Relaxed structures: HfZrSi2O8

In HfZrSi2O8, one Si atom in 8 (site 2 of 2) was replaced by B or In. All runs used one cell of 48 atoms, in which the atoms and the lattice relaxed.

B substituting for Si (site 2 of 2) in HfZrSi2O8 (I-4m2), 1 in 8, spin-polarized, relaxed in PBE (VASP):
{"group": "I-42m", "cell": {"a": 9.387, "c": 11.931}, "sites": [["B", "2b", 0, 0, 0.5], ["Hf", "8i", 0.249, 0.249, 0.3784], ["O", "8i", 0.0868, 0.0868, 0.4201], ["O", "8i", 0.0931, 0.0931, 0.9094], ["O", "8i", 0.1576, 0.1576, 0.2204], ["O", "8i", 0.1589, 0.1589, 0.7162], ["O", "16j", 0.0911, 0.4054, 0.3404], ["O", "16j", 0.1559, 0.3396, 0.0355], ["Si", "2a", 0, 0, 0], ["Si", "4d", 0, 0.5, 0.25], ["Si", "8i", 0.2484, 0.2484, 0.127], ["Zr", "4c", 0, 0.5, 0], ["Zr", "4e", 0, 0, 0.2568]]}

In substituting for Si (site 2 of 2) in HfZrSi2O8 (I-4m2), 1 in 8, relaxed in PBE (VASP):
{"group": "I-42m", "cell": {"a": 9.439, "c": 12.315}, "sites": [["Hf", "8i", 0.2487, 0.2487, 0.8667], ["In", "2b", 0, 0, 0.5], ["O", "8i", 0.0932, 0.0932, 0.9129], ["O", "8i", 0.1015, 0.1015, 0.3815], ["O", "8i", 0.1585, 0.1585, 0.7144], ["O", "8i", 0.1589, 0.1589, 0.2007], ["O", "16j", 0.0877, 0.4037, 0.8386], ["O", "16j", 0.1511, 0.3348, 0.5299], ["Si", "2a", 0, 0, 0], ["Si", "4d", 0, 0.5, 0.25], ["Si", "8i", 0.2461, 0.2461, 0.6188], ["Zr", "4c", 0, 0.5, 0], ["Zr", "4e", 0, 0, 0.2419]]}
